Relaxed structures: CrWN2

The Cr and W atoms of CrWN2 were arranged in different patterns on the sites that they share. All patterns used one cell of 16 atoms with 8 of these sites, and the atoms and the lattice relaxed.

CrWN2 (P-3m1), relaxed in PBE (VASP) (doubtful):
{"group": "P-3m1", "cell": {"a": 2.8, "c": 21.898}, "sites": [["Cr", "2c", 0, 0, 0.1258], ["Cr", "2c", 0, 0, 0.24], ["N", "2d", "1/3", "2/3", 0.0676], ["N", "2d", "1/3", "2/3", 0.1845], ["N", "2d", "1/3", "2/3", 0.5701], ["N", "2d", "1/3", "2/3", 0.697], ["W", "1a", 0, 0, 0], ["W", "1b", 0, 0, 0.5], ["W", "2c", 0, 0, 0.3654]]}

CrWN2 (P3m1), P3m1 order with 6% unlike pairs, relaxed in PBE (VASP):
{"group": "P3m1", "cell": {"a": 2.796, "c": 21.931}, "sites": [["Cr", "1a", 0, 0, 0.0146], ["Cr", "1a", 0, 0, 0.1293], ["Cr", "1a", 0, 0, 0.2452], ["Cr", "1a", 0, 0, 0.36], ["N", "1b", "1/3", "2/3", 0.0705], ["N", "1b", "1/3", "2/3", 0.1865], ["N", "1b", "1/3", "2/3", 0.5576], ["N", "1b", "1/3", "2/3", 0.6852], ["N", "1c", "2/3", "1/3", 0.3028], ["N", "1c", "2/3", "1/3", 0.4193], ["N", "1c", "2/3", "1/3", 0.8251], ["N", "1c", "2/3", "1/3", 0.9523], ["W", "1a", 0, 0, 0.4854], ["W", "1a", 0, 0, 0.6209], ["W", "1a", 0, 0, 0.7555], ["W", "1a", 0, 0, 0.8898]]}
